Relaxed structures: C4Br4S3

Hydrostatic pressure was applied to C4Br4S3. The atoms and the lattice relaxed at each pressure.

C4Br4S3 (P-1), relaxed in HSE06+D3 (VASP):
{"group": "P-1", "cell": {"a": 8.14, "b": 8.332, "c": 9.144, "alpha": 109.97, "beta": 104.3, "gamma": 96.44}, "sites": [["Br", "2i", 0.1593, 0.3507, 0.7857], ["Br", "2i", 0.1871, 0.8003, 0.671], ["Br", "2i", 0.233, 0.5411, 0.264], ["Br", "2i", 0.2795, 0.0681, 0.3903], ["C", "2i", 0.2375, 0.9439, 0.8889], ["C", "2i", 0.2754, 0.0529, 0.1829], ["C", "2i", 0.3123, 0.1194, 0.9634], ["C", "2i", 0.3347, 0.1837, 0.1372], ["S", "2i", 0.1938, 0.856, 0.0222], ["S", "2i", 0.3847, 0.2424, 0.8643], ["S", "2i", 0.4399, 0.3915, 0.2764]]}

C4Br4S3 (P-1), at 1 GPa, relaxed in HSE06+D3 (VASP):
{"group": "P-1", "cell": {"a": 7.736, "b": 8.103, "c": 8.851, "alpha": 109.73, "beta": 104.18, "gamma": 97.75}, "sites": [["Br", "2i", 0.1542, 0.3563, 0.7875], ["Br", "2i", 0.1743, 0.7828, 0.661], ["Br", "2i", 0.2371, 0.5479, 0.2697], ["Br", "2i", 0.2794, 0.0659, 0.4049], ["C", "2i", 0.2285, 0.9317, 0.8855], ["C", "2i", 0.2719, 0.0465, 0.1894], ["C", "2i", 0.3109, 0.113, 0.9615], ["C", "2i", 0.3366, 0.1805, 0.1409], ["S", "2i", 0.1821, 0.8423, 0.0244], ["S", "2i", 0.3877, 0.2393, 0.8582], ["S", "2i", 0.4517, 0.395, 0.2837]]}

C4Br4S3 (P-1), at 1 GPa, relaxed in rVV10 (our DFT code):
{"group": "P-1", "cell": {"a": 7.451, "b": 8.079, "c": 8.74, "alpha": 110.26, "beta": 103.45, "gamma": 98.45}, "sites": [["Br", "2i", 0.1501, 0.3592, 0.7857], ["Br", "2i", 0.163, 0.7667, 0.648], ["Br", "2i", 0.239, 0.5565, 0.2671], ["Br", "2i", 0.277, 0.0631, 0.4168], ["C", "2i", 0.2194, 0.9193, 0.8805], ["C", "2i", 0.2666, 0.0384, 0.1931], ["C", "2i", 0.312, 0.1029, 0.9597], ["C", "2i", 0.3394, 0.1726, 0.1434], ["S", "2i", 0.1658, 0.8279, 0.0223], ["S", "2i", 0.3974, 0.2311, 0.8559], ["S", "2i", 0.4638, 0.3905, 0.2902]]}

C4Br4S3 (P-1), at 1 GPa, relaxed in r2SCAN+D3(BJ) (our DFT code):
{"group": "P-1", "cell": {"a": 7.542, "b": 8.002, "c": 8.779, "alpha": 110.16, "beta": 103.88, "gamma": 98.12}, "sites": [["Br", "2i", 0.1495, 0.3531, 0.7846], ["Br", "2i", 0.1667, 0.773, 0.6537], ["Br", "2i", 0.24, 0.5535, 0.269], ["Br", "2i", 0.2816, 0.0669, 0.4108], ["C", "2i", 0.2248, 0.9243, 0.8824], ["C", "2i", 0.2723, 0.0432, 0.1915], ["C", "2i", 0.3154, 0.1083, 0.9607], ["C", "2i", 0.3432, 0.178, 0.1426], ["S", "2i", 0.173, 0.8337, 0.0226], ["S", "2i", 0.3951, 0.2371, 0.8572], ["S", "2i", 0.4632, 0.3968, 0.2873]]}

C4Br4S3 (P-1), at 2 GPa, relaxed in HSE06+D3 (VASP):
{"group": "P-1", "cell": {"a": 7.523, "b": 7.973, "c": 8.714, "alpha": 109.67, "beta": 104.3, "gamma": 98.42}, "sites": [["Br", "2i", 0.1522, 0.3578, 0.7887], ["Br", "2i", 0.1677, 0.7736, 0.6555], ["Br", "2i", 0.2394, 0.5514, 0.272], ["Br", "2i", 0.2788, 0.0653, 0.4118], ["C", "2i", 0.2241, 0.925, 0.8836], ["C", "2i", 0.2702, 0.043, 0.1924], ["C", "2i", 0.3116, 0.1096, 0.961], ["C", "2i", 0.3388, 0.179, 0.1431], ["S", "2i", 0.1749, 0.8347, 0.0245], ["S", "2i", 0.3914, 0.2385, 0.8565], ["S", "2i", 0.4595, 0.3976, 0.2883]]}

C4Br4S3 (P-1), at 2 GPa, relaxed in rVV10 (our DFT code):
{"group": "P-1", "cell": {"a": 7.304, "b": 8.003, "c": 8.672, "alpha": 110.48, "beta": 103.43, "gamma": 98.77}, "sites": [["Br", "2i", 0.1498, 0.3591, 0.7863], ["Br", "2i", 0.1562, 0.7609, 0.644], ["Br", "2i", 0.2414, 0.558, 0.2672], ["Br", "2i", 0.2771, 0.0626, 0.4207], ["C", "2i", 0.215, 0.9145, 0.8791], ["C", "2i", 0.2652, 0.0355, 0.1947], ["C", "2i", 0.3122, 0.1001, 0.9597], ["C", "2i", 0.3412, 0.1708, 0.145], ["S", "2i", 0.1592, 0.8226, 0.0215], ["S", "2i", 0.4011, 0.2296, 0.8562], ["S", "2i", 0.4697, 0.3912, 0.2936]]}

C4Br4S3 (P-1), at 2 GPa, relaxed in r2SCAN+D3(BJ) (our DFT code):
{"group": "P-1", "cell": {"a": 7.384, "b": 7.9, "c": 8.694, "alpha": 110.32, "beta": 104.04, "gamma": 98.43}, "sites": [["Br", "2i", 0.1484, 0.3535, 0.7853], ["Br", "2i", 0.1598, 0.7654, 0.649], ["Br", "2i", 0.2418, 0.5559, 0.2697], ["Br", "2i", 0.2813, 0.0672, 0.4155], ["C", "2i", 0.2199, 0.9186, 0.8806], ["C", "2i", 0.2706, 0.0404, 0.1933], ["C", "2i", 0.3157, 0.105, 0.9603], ["C", "2i", 0.3452, 0.1763, 0.1442], ["S", "2i", 0.1656, 0.8277, 0.0218], ["S", "2i", 0.3986, 0.2354, 0.8567], ["S", "2i", 0.4697, 0.3985, 0.2907]]}

C4Br4S3 (P-1), at 3 GPa, relaxed in HSE06+D3 (VASP):
{"group": "P-1", "cell": {"a": 7.376, "b": 7.871, "c": 8.631, "alpha": 109.74, "beta": 104.55, "gamma": 98.74}, "sites": [["Br", "2i", 0.1506, 0.3587, 0.7894], ["Br", "2i", 0.1621, 0.7665, 0.651], ["Br", "2i", 0.2414, 0.5543, 0.2728], ["Br", "2i", 0.2787, 0.0661, 0.4162], ["C", "2i", 0.2206, 0.9199, 0.8818], ["C", "2i", 0.2693, 0.0409, 0.1941], ["C", "2i", 0.3126, 0.1072, 0.9606], ["C", "2i", 0.3414, 0.1781, 0.1445], ["S", "2i", 0.1691, 0.8292, 0.024], ["S", "2i", 0.3946, 0.2378, 0.8557], ["S", "2i", 0.4662, 0.4001, 0.2915]]}

C4Br4S3 (P-1), at 3 GPa, relaxed in rVV10 (our DFT code):
{"group": "P-1", "cell": {"a": 7.195, "b": 7.935, "c": 8.618, "alpha": 110.63, "beta": 103.49, "gamma": 98.96}, "sites": [["Br", "2i", 0.1495, 0.3591, 0.7869], ["Br", "2i", 0.1511, 0.7567, 0.6408], ["Br", "2i", 0.2431, 0.5594, 0.2674], ["Br", "2i", 0.2771, 0.0628, 0.4237], ["C", "2i", 0.2116, 0.9111, 0.8779], ["C", "2i", 0.2644, 0.0337, 0.1959], ["C", "2i", 0.3128, 0.0982, 0.9598], ["C", "2i", 0.3431, 0.1697, 0.1463], ["S", "2i", 0.1538, 0.8188, 0.0208], ["S", "2i", 0.4042, 0.2288, 0.8565], ["S", "2i", 0.4748, 0.3923, 0.2962]]}

C4Br4S3 (P-1), at 3 GPa, relaxed in r2SCAN+D3(BJ) (our DFT code):
{"group": "P-1", "cell": {"a": 7.268, "b": 7.815, "c": 8.629, "alpha": 110.41, "beta": 104.18, "gamma": 98.57}, "sites": [["Br", "2i", 0.1477, 0.3537, 0.7859], ["Br", "2i", 0.155, 0.7603, 0.6457], ["Br", "2i", 0.2431, 0.5578, 0.2703], ["Br", "2i", 0.281, 0.0676, 0.4191], ["C", "2i", 0.2165, 0.9147, 0.8794], ["C", "2i", 0.2695, 0.0385, 0.1948], ["C", "2i", 0.3166, 0.1029, 0.9604], ["C", "2i", 0.3473, 0.1752, 0.1456], ["S", "2i", 0.1598, 0.8234, 0.0213], ["S", "2i", 0.402, 0.2346, 0.8568], ["S", "2i", 0.4751, 0.3999, 0.2936]]}
